Computed properties of MgZn3Cd6S2Te8 (P1)

This crystal was derived from Mg2Cd3STe4 (Imm2; itself made from CdTe by substitution) by replacing 75% of the Mg by Zn in an ordered pattern.

How was it computed?
We optimised the atoms and lattice with plane-wave r2SCAN in VASP. We then ran G0W0@PBEsol (VASP) on the result.

Computing times, on virtual CPUs of a shared Intel Xeon server
Method | k-points | One run
r2SCAN (VASP) | 3×3×3 | 6.5 min on 16 CPUs
HSE06 (VASP) | 2×2×2 | 5.5 min on 16 CPUs
G0W0@PBEsol (VASP) | 2×1×2 | 31 min on 16 CPUs
One run is the wall time to compute the 20-atom cell from scratch, at fixed geometry with those k-points, plus any analysis of its bands, orbitals and charges, which differs between methods.

The G0W0@PBEsol gap is rough, as its basis and k-mesh aren't fully converged. Spin-orbit coupling is left out of the properties listed below, though the crystal holds Te. The formation energy's elemental references include the S8 molecule.

What does the calculation predict?
Property | Method and value
Band gap (eV) | r2SCAN gives 1.17, G0W0@PBEsol gives 1.36
Formation energy (eV/atom) | r2SCAN gives −0.655
Volume per atom (Å³) | r2SCAN gives 30.71
Harmonic-mean electron mass (m_e) | r2SCAN gives 0.118

In r2SCAN the gap is nearly direct in this ordered cell; the valence edge is mainly Te p; the conduction edge is mainly Cd s and Te s. vdW-DF2 typically makes a semiconductor's gap 1.0 eV too narrow. VdW-DF2 in the program VASP disagrees on the band gap, giving 0.48 eV. PBEsol in the program VASP disagrees on the band gap, giving 0.66 eV.

What is known of its stability?
At 0 K, the machine-learned potential PET-MAD-S 1.6 finds no imaginary vibration in a supercell of 80 atoms.

Where are the atoms?
The crystal is triclinic (P1). Its primitive cell in extended XYZ format, in Å:
20
Lattice="-4.4374 -0.004 -6.2402 -4.4377 0.0041 6.2403 2.2185 11.0933 3.1272" pbc="T T T"
Zn -2.228 9.116 3.048
Zn -6.658 9.183 3.067
Zn -4.427 1.925 6.209
Mg -4.434 1.89 -0.067
S -4.436 0.014 4.814
S -2.221 10.994 1.643
Cd -2.217 4.47 3.047
Cd -6.657 4.493 3.045
Cd -4.433 6.634 6.145
Cd -4.446 6.707 -0.082
Cd 0.009 11.05 0.262
Cd -4.449 11.066 0.265
Te -2.148 2.104 1.501
Te -6.716 2.106 1.511
Te -4.437 4.187 4.756
Te -4.437 4.291 -1.489
Te -6.662 6.924 1.63
Te -2.218 6.88 1.615
Te -4.436 8.983 4.547
Te -0.011 9.019 4.536